Relaxed structures: MgZnSSe

In MgZnSSe, a fraction x of the Zn atoms was replaced by Cd. Every composition used one cell of 12 atoms with 3 of these sites, and the atoms and the lattice relaxed.

MgZnSSe (Cm), relaxed in PBE (VASP):
{"group": "Cm", "cell": {"a": 6.981, "b": 4.03, "c": 7.039, "beta": 109.31}, "sites": [["Mg", "2a", 0.4956, 0.5, 0.9877], ["S", "2a", 0.3725, 0.5, 0.6167], ["Se", "2a", 0.3786, 0, 0.1366], ["Zn", "2a", 0.0034, 0.5, 0.509]]}

MgZnSSe (Cm), relaxed in PBEsol (SIESTA):
{"group": "Cm", "cell": {"a": 6.933, "b": 4.001, "c": 7.015, "beta": 109.25}, "sites": [["Mg", "2a", 0.0045, 0, 0.0134], ["S", "2a", 0.1284, 0, 0.3854], ["Se", "2a", 0.1206, 0.5, 0.8614], ["Zn", "2a", 0.4965, 0, 0.4899]]}

Mg3Zn2CdS3Se3 (Cm), relaxed in PBEsol (SIESTA):
{"group": "Cm", "cell": {"a": 7.031, "b": 12.185, "c": 7.064, "beta": 109.31}, "sites": [["Cd", "2a", 0.3308, 0.5, 0.4894], ["Mg", "2a", 0.3373, 0, 0.0113], ["Mg", "4b", 0.3362, 0.3292, 0.0119], ["S", "2a", 0.4434, 0, 0.3802], ["S", "4b", 0.4697, 0.3235, 0.3813], ["Se", "2a", 0.4574, 0.5, 0.8829], ["Se", "4b", 0.4543, 0.1653, 0.8604], ["Zn", "4b", 0.3304, 0.1662, 0.4895]]}

Mg3ZnCd2S3Se3 (Cm), relaxed in PBEsol (SIESTA):
{"group": "Cm", "cell": {"a": 7.136, "b": 12.371, "c": 7.127, "beta": 109.45}, "sites": [["Cd", "4b", 0.1693, 0.3326, 0.5097], ["Mg", "2a", 0.1647, 0.5, 0.9894], ["Mg", "4b", 0.1631, 0.1626, 0.9902], ["S", "2a", 0.0245, 0.5, 0.6231], ["S", "4b", 0.0492, 0.1573, 0.6244], ["Se", "2a", 0.0449, 0, 0.1415], ["Se", "4b", 0.0411, 0.3319, 0.1179], ["Zn", "2a", 0.1705, 0, 0.5118]]}

MgCdSSe (R3m), relaxed in PBE (VASP):
{"group": "R3m", "cell": {"a": 4.219, "c": 20.549}, "sites": [["Cd", "3a", 0, 0, 0.4974], ["Mg", "3a", 0, 0, 0.0027], ["S", "3a", 0, 0, 0.1223], ["Se", "3a", 0, 0, 0.6276]]}

MgCdSSe (started in R3m), relaxed in PBEsol (SIESTA):
{"group": "Cm", "cell": {"a": 7.248, "b": 4.182, "c": 7.203, "beta": 109.62}, "sites": [["Cd", "2a", 0.0029, 0.5, 0.5094], ["Mg", "2a", 0.4975, 0.5, 0.9915], ["S", "2a", 0.3762, 0.5, 0.6293], ["Se", "2a", 0.3735, 0, 0.1198]]}
